Relaxed structures: Sb

The amount of Pb in strained Sb was varied, by putting it in place of one Sb atom in cells of 32, 16 and 8 atoms. In each cell the atoms and the lattice normal to the strained plane relaxed.

Sb (R-3m), under -1% of biaxial strain in the (0001) plane, relaxed in PBEsol (VASP):
{"group": "R-3m", "cell": {"a": 4.281, "c": 11.169}, "sites": [["Sb", "6c", 0, 0, 0.2634]]}

Pb substituting for Sb in Sb (R-3m), under -1% of biaxial strain in the (0001) plane, 3.12% Pb, relaxed in PBEsol (VASP):
{"group": "R3m", "cell": {"a": 17.124, "c": 11.225}, "sites": [["Pb", "3a", 0, 0, 0.7461], ["Sb", "3a", 0, 0, 0.2629], ["Sb", "9b", 0.0004, 0.5002, 0.2631], ["Sb", "9b", 0.0834, 0.1668, 0.4019], ["Sb", "9b", 0.0844, 0.1689, 0.9326], ["Sb", "9b", 0.1669, 0.0835, 0.0695], ["Sb", "9b", 0.1672, 0.0836, 0.595], ["Sb", "9b", 0.1678, 0.3356, 0.0733], ["Sb", "18c", 0.084, 0.4163, 0.9299], ["Sb", "18c", 0.0841, 0.4167, 0.4009]]}

Pb substituting for Sb in Sb (R-3m), under -1% of biaxial strain in the (0001) plane, 6.25% Pb, relaxed in PBEsol (VASP):
{"group": "R3m", "cell": {"a": 8.562, "c": 22.443}, "sites": [["Pb", "3a", 0, 0, 0.1259], ["Sb", "3a", 0, 0, 0.3691], ["Sb", "3a", 0, 0, 0.6264], ["Sb", "3a", 0, 0, 0.8691], ["Sb", "9b", 0.0003, 0.5001, 0.6326], ["Sb", "9b", 0.002, 0.501, 0.8693], ["Sb", "9b", 0.0026, 0.5013, 0.1338], ["Sb", "9b", 0.0066, 0.5033, 0.3674]]}

Pb substituting for Sb in Sb (R-3m), under -1% of biaxial strain in the (0001) plane, 12.5% Pb, relaxed in PBEsol (VASP):
{"group": "R3m", "cell": {"a": 8.562, "c": 11.296}, "sites": [["Pb", "3a", 0, 0, 0.2413], ["Sb", "3a", 0, 0, 0.7388], ["Sb", "9b", 0.1691, 0.3382, 0.6026], ["Sb", "9b", 0.171, 0.3421, 0.0707]]}
